Relaxed structures: SnGeO4

Films of SnGeO4 with (100) faces were cut to different thicknesses. Each has the bulk's composition, and bare surfaces. Indices refer to the conventional cell of the ordered crystal (Cmmm). On the tetragonal axes of the simpler crystal in which Ge and Sn aren't told apart, (100) is of the type {110}. The in-plane lattice was held at the bulk's, and all atoms relaxed.

The (100) surface of SnGeO4 (Cmmm), 6.5 Å film, relaxed in PBE (GPAW):
12
Lattice="6.6365 0 0 0 3.077 0 0 0 18.9718" pbc="T T F"
O 0 0 6.314
Sn 0 1.538 7.526
O 2.141 1.538 7.783
O 4.496 1.538 7.783
Ge 3.318 0 8.127
O 0 0 9.038
O 3.318 0 9.934
Ge 0 0 10.844
O 1.178 1.538 11.189
O 5.459 1.538 11.189
Sn 3.318 1.538 11.445
O 3.318 0 12.658

The (100) surface of SnGeO4 (Cmmm), 9.8 Å film, relaxed in PBE (GPAW):
18
Lattice="6.6365 0 0 0 3.077 0 0 0 22.2353" pbc="T T F"
O 0 0 6.498
Sn 0 1.538 7.728
O 2.15 1.538 7.688
O 4.486 1.538 7.688
Ge 3.318 0 7.935
O 0 0 9.212
O 3.318 0 9.767
Ge 0 0 11.118
O 1.249 1.538 11.118
Sn 3.318 1.538 11.118
O 5.388 1.538 11.118
O 3.318 0 12.468
O 0 0 13.023
Ge 3.318 0 14.301
Sn 0 1.538 14.507
O 2.15 1.538 14.548
O 4.486 1.538 14.548
O 0 0 15.738

The (100) surface of SnGeO4 (Cmmm), 13.1 Å film, relaxed in PBE (GPAW):
24
Lattice="6.6365 0 0 0 3.077 0 0 0 25.4988" pbc="T T F"
O 0 0 6.407
Sn 0 1.538 7.633
O 2.149 1.538 7.736
O 4.488 1.538 7.736
Ge 3.318 0 8.019
O 0 0 9.119
O 3.318 0 9.845
Ge 0 0 10.986
O 1.228 1.538 11.081
O 5.409 1.538 11.081
Sn 3.318 1.538 11.235
O 3.318 0 12.549
O 0 0 12.95
Sn 0 1.538 14.263
O 2.09 1.538 14.418
O 4.546 1.538 14.418
Ge 3.318 0 14.513
O 0 0 15.654
O 3.318 0 16.379
Ge 0 0 17.48
O 1.17 1.538 17.763
O 5.467 1.538 17.763
Sn 3.318 1.538 17.866
O 3.318 0 19.092
